Computed properties of HfZrIn (P63/mmc)

HfZrIn was derived from Zr2In (P63/mmc) by replacing 50% of the Zr by Hf in an ordered pattern.

Structure relaxed by r2SCAN in our DFT code. Relaxed separately: the hybrid HSE06 (our DFT code), PBEsol (our DFT code) and the machine-learned potential PET-OMAD-S.

Computing times, on virtual CPUs of a shared AMD EPYC server
Method | k-points | One run
r2SCAN (our DFT code) | 8×8×6 | 41 s on 1 CPU
r2SCAN (VASP) | 8×8×6 | not given
PBEsol (our DFT code) | 8×8×6 | 21 s on 1 CPU
revTPSS (VASP) | 8×8×6 | not given
HSE06 (our DFT code) | 7×7×5 | 51 s on 4 CPUs
PET-OMAD-S | n/a | under 1 s on 1 CPU
One run is the wall time to compute the 6-atom cell from scratch, at fixed geometry with those k-points, plus any analysis of its bands, orbitals and charges, which differs between methods.

HSE06 tends to make a metal's bands too wide and its moments too large, so a GGA is often nearer to measurement. The density of states is a broadened average over interpolated bands, and can be 20% or more from the value at the Fermi level itself.

Property | Method and value
Formation energy (eV/atom) | r2SCAN gives −0.262, HSE06 gives −0.228, PBEsol gives −0.229, PET-OMAD-S gives −0.238
Volume per atom (Å³) | r2SCAN gives 21.95, HSE06 gives 22.01, PBEsol gives 21.29, PET-OMAD-S gives 21.33
Bulk modulus (GPa) | HSE06 gives 109, PBEsol gives 112, PET-OMAD-S gives 103
Density of states within 0.4 eV of E_F (states/eV per atom) | r2SCAN gives 0.91, HSE06 gives 0.76, PBEsol gives 0.98
Shear modulus (GPa) | HSE06 gives 54, PBEsol gives 52, PET-OMAD-S gives 48
Debye temperature from elasticity (K) | HSE06 gives 280, PBEsol gives 274, PET-OMAD-S gives 263

It has no band gap in r2SCAN, and the states at the Fermi level are mainly Zr d and Hf d. It has none in HSE06 either.

At 0 K, r2SCAN finds no imaginary vibration at the zone centre.

The crystal is hexagonal (P63/mmc). Its primitive cell in extended XYZ format, in Å:
6
Lattice="5.0206 0 0 -2.5103 4.348 0 0 0 6.0322" pbc="T T T"
Zr 0 0 0
Zr 0 0 3.016
Hf 0 2.899 1.508
Hf 2.51 1.449 4.524
In 0 2.899 4.524
In 2.51 1.449 1.508